Relaxed structures: Rb2HgF6

A uniaxial stress strained Rb2HgF6 along [001]. Positive strain is tensile. Indices refer to the conventional cell of the ordered crystal (Fm-3m). The atoms and the rest of the lattice relaxed, so that the only stress is the imposed one.

Rb2HgF6 (Fm-3m), relaxed in PBEsol (Quantum ESPRESSO):
{"group": "Fm-3m", "cell": {"a": 8.662}, "sites": [["F", "24e", 0, 0, 0.2399], ["Hg", "4a", 0, 0, 0], ["Rb", "8c", 0.25, 0.25, 0.25]]}

Rb2HgF6 (Fm-3m), -1.6% uniaxial strain along [001], relaxed in r2SCAN (VASP):
{"group": "I4/mmm", "cell": {"a": 6.146, "c": 8.474}, "sites": [["F", "4e", 0, 0, 0.2432], ["F", "8h", 0.2427, 0.2427, 0], ["Hg", "2a", 0, 0, 0], ["Rb", "4d", 0, 0.5, 0.25]]}

Rb2HgF6 (Fm-3m), -1.6% uniaxial strain along [001], relaxed in PBEsol (Quantum ESPRESSO):
{"group": "I4/mmm", "cell": {"a": 6.18, "c": 8.526}, "sites": [["F", "4e", 0, 0, 0.2401], ["F", "8h", 0.2397, 0.2397, 0], ["Hg", "2a", 0, 0, 0], ["Rb", "4d", 0, 0.5, 0.25]]}

Rb2HgF6 (Fm-3m), -0.8% uniaxial strain along [001], relaxed in r2SCAN (VASP):
{"group": "I4/mmm", "cell": {"a": 6.117, "c": 8.543}, "sites": [["F", "4e", 0, 0, 0.243], ["F", "8h", 0.243, 0.243, 0], ["Hg", "2a", 0, 0, 0], ["Rb", "4d", 0, 0.5, 0.25]]}

Rb2HgF6 (Fm-3m), -0.8% uniaxial strain along [001], relaxed in PBEsol (Quantum ESPRESSO):
{"group": "I4/mmm", "cell": {"a": 6.158, "c": 8.595}, "sites": [["F", "4e", 0, 0, 0.2396], ["F", "8h", 0.2398, 0.2398, 0], ["Hg", "2a", 0, 0, 0], ["Rb", "4d", 0, 0.5, 0.25]]}

Rb2HgF6 (Fm-3m), +0.8% uniaxial strain along [001], relaxed in r2SCAN (VASP):
{"group": "I4/mmm", "cell": {"a": 6.064, "c": 8.68}, "sites": [["F", "4e", 0, 0, 0.2429], ["F", "8h", 0.2433, 0.2433, 0], ["Hg", "2a", 0, 0, 0], ["Rb", "4d", 0, 0.5, 0.25]]}

Rb2HgF6 (Fm-3m), +0.8% uniaxial strain along [001], relaxed in PBEsol (Quantum ESPRESSO):
{"group": "I4/mmm", "cell": {"a": 6.097, "c": 8.734}, "sites": [["F", "4e", 0, 0, 0.2402], ["F", "8h", 0.2399, 0.2399, 0], ["Hg", "2a", 0, 0, 0], ["Rb", "4d", 0, 0.5, 0.25]]}

Rb2HgF6 (Fm-3m), +1.6% uniaxial strain along [001], relaxed in r2SCAN (VASP):
{"group": "I4/mmm", "cell": {"a": 6.039, "c": 8.749}, "sites": [["F", "4e", 0, 0, 0.2427], ["F", "8h", 0.2434, 0.2434, 0], ["Hg", "2a", 0, 0, 0], ["Rb", "4d", 0, 0.5, 0.25]]}

Rb2HgF6 (Fm-3m), +1.6% uniaxial strain along [001], relaxed in PBEsol (Quantum ESPRESSO):
{"group": "I4/mmm", "cell": {"a": 6.068, "c": 8.803}, "sites": [["F", "4e", 0, 0, 0.2405], ["F", "8h", 0.2399, 0.2399, 0], ["Hg", "2a", 0, 0, 0], ["Rb", "4d", 0, 0.5, 0.25]]}

Rb2HgF6 (Fm-3m), +1.6% uniaxial strain along [001], other dimensions held, relaxed in r2SCAN (VASP):
{"group": "I4/mmm", "cell": {"a": 6.089, "c": 8.749}, "sites": [["F", "4e", 0, 0, 0.2416], ["F", "8h", 0.2421, 0.2421, 0], ["Hg", "2a", 0, 0, 0], ["Rb", "4d", 0, 0.5, 0.25]]}

Rb2HgF6 (Fm-3m), +1.6% uniaxial strain along [001], other dimensions held, relaxed in PBEsol (Quantum ESPRESSO):
{"group": "I4/mmm", "cell": {"a": 6.127, "c": 8.803}, "sites": [["F", "4e", 0, 0, 0.239], ["F", "8h", 0.2385, 0.2385, 0], ["Hg", "2a", 0, 0, 0], ["Rb", "4d", 0, 0.5, 0.25]]}
